Relaxed structures: ScFe4Si2

Films of ScFe4Si2 with (001) faces were cut to different thicknesses. Each has the bulk's composition, and bare surfaces. The in-plane lattice was held at the bulk's, and all atoms relaxed.

ScFe4Si2 (P42/mnm), spin-polarized, relaxed in PBEsol:
{"group": "P4_2/mnm", "cell": {"a": 6.794, "c": 3.705}, "sites": [["Fe", "8i", 0.09, 0.3538, 0.5], ["Sc", "2a", 0, 0, 0], ["Si", "4f", 0.2167, 0.7833, 0.5]]}

The (001) surface of ScFe4Si2 (P42/mnm), 3.7 Å film, spin-polarized, relaxed in PBEsol:
14
Lattice="6.7942 0 0 0 6.7942 0 0 0 14.8523" pbc="T T F"
Si 1.699 1.699 6.226
Si 5.096 5.096 6.226
Fe 4.202 0.805 6.537
Fe 5.989 2.592 6.537
Fe 0.805 4.202 6.537
Fe 2.592 5.989 6.537
Sc 0 0 7.426
Sc 3.397 3.397 7.426
Fe 2.592 0.805 8.315
Fe 0.805 2.592 8.315
Fe 5.989 4.202 8.315
Fe 4.202 5.989 8.315
Si 5.096 1.698 8.626
Si 1.698 5.096 8.626

The (001) surface of ScFe4Si2 (P42/mnm), 5.6 Å film, spin-polarized, relaxed in PBEsol:
21
Lattice="6.7942 0 0 0 6.7942 0 0 0 16.7045" pbc="T T F"
Si 1.942 1.942 6.363
Si 4.852 4.852 6.363
Fe 4.04 0.953 6.501
Fe 5.841 2.755 6.501
Fe 0.953 4.04 6.501
Fe 2.755 5.841 6.501
Sc 0 0 6.666
Fe 2.399 0.692 8.352
Si 5.31 1.484 8.352
Fe 0.692 2.399 8.352
Sc 3.397 3.397 8.352
Fe 6.102 4.395 8.352
Si 1.484 5.31 8.352
Fe 4.395 6.102 8.352
Sc 0 0 10.038
Fe 4.04 0.953 10.203
Fe 5.841 2.755 10.203
Fe 0.953 4.04 10.203
Fe 2.755 5.841 10.203
Si 1.942 1.942 10.342
Si 4.852 4.852 10.342

The (001) surface of ScFe4Si2 (P42/mnm), 7.4 Å film, spin-polarized, relaxed in PBEsol:
28
Lattice="6.7942 0 0 0 6.7942 0 0 0 18.5568" pbc="T T F"
Si 1.945 1.945 6.354
Si 4.849 4.849 6.354
Fe 4.065 0.992 6.514
Fe 5.802 2.729 6.514
Fe 0.992 4.065 6.514
Fe 2.729 5.802 6.514
Sc 0 0 6.691
Fe 2.403 0.639 8.32
Fe 0.639 2.403 8.32
Sc 3.397 3.397 8.275
Fe 6.155 4.391 8.32
Fe 4.391 6.155 8.32
Si 5.322 1.472 8.403
Si 1.472 5.322 8.403
Fe 4.036 0.994 10.237
Si 1.925 1.925 10.153
Fe 5.8 2.758 10.237
Fe 0.994 4.036 10.237
Si 4.869 4.869 10.153
Fe 2.758 5.8 10.237
Sc 0 0 10.282
Sc 3.397 3.397 11.866
Fe 2.405 0.668 12.043
Fe 0.668 2.405 12.043
Fe 6.126 4.389 12.043
Fe 4.389 6.126 12.043
Si 5.343 1.452 12.203
Si 1.452 5.343 12.203

The (001) surface of ScFe4Si2 (P42/mnm), 9.3 Å film, spin-polarized, relaxed in PBEsol:
35
Lattice="6.7942 0 0 0 6.7942 0 0 0 20.409" pbc="T T F"
Si 1.949 1.949 6.351
Si 4.846 4.846 6.351
Fe 4.055 0.979 6.507
Fe 5.815 2.739 6.507
Fe 0.979 4.055 6.507
Fe 2.739 5.815 6.507
Sc 0 0 6.668
Fe 2.392 0.652 8.33
Fe 0.652 2.392 8.33
Sc 3.397 3.397 8.302
Fe 6.143 4.403 8.33
Fe 4.403 6.143 8.33
Si 5.317 1.477 8.376
Si 1.477 5.317 8.376
Sc 0 0 10.205
Fe 4.009 0.997 10.205
Si 1.934 1.934 10.205
Fe 5.797 2.786 10.205
Fe 0.997 4.009 10.205
Si 4.86 4.86 10.205
Fe 2.786 5.797 10.205
Si 5.317 1.477 12.033
Si 1.477 5.317 12.033
Fe 2.392 0.652 12.079
Fe 0.652 2.392 12.079
Sc 3.397 3.397 12.108
Fe 6.143 4.403 12.079
Fe 4.403 6.143 12.079
Sc 0 0 13.741
Fe 4.055 0.979 13.902
Fe 5.815 2.739 13.902
Fe 0.979 4.055 13.902
Fe 2.739 5.815 13.902
Si 1.949 1.949 14.058
Si 4.846 4.846 14.058
